Relaxed structures: GdCu2Ge2

In GdCu2Ge2, every Cu atom was replaced by Ni, Zn or Au. Each began in the structure of GdCu2Ge2, and the atoms and the lattice relaxed within its symmetry.

GdNi2Ge2 (I4/mmm), spin-polarized, relaxed in PBEsol (VASP):
{"group": "I4/mmm", "cell": {"a": 4.032, "c": 9.718}, "sites": [["Gd", "2a", 0, 0, 0], ["Ge", "4e", 0, 0, 0.3707], ["Ni", "4d", 0, 0.5, 0.25]]}

GdZn2Ge2 (I4/mmm), held on the lattice of GdCu2Ge2, spin-polarized, relaxed in PBEsol (VASP):
{"group": "I4/mmm", "cell": {"a": 4.031, "c": 10.166}, "sites": [["Gd", "2a", 0, 0, 0], ["Ge", "4e", 0, 0, 0.3843], ["Zn", "4d", 0, 0.5, 0.25]]}
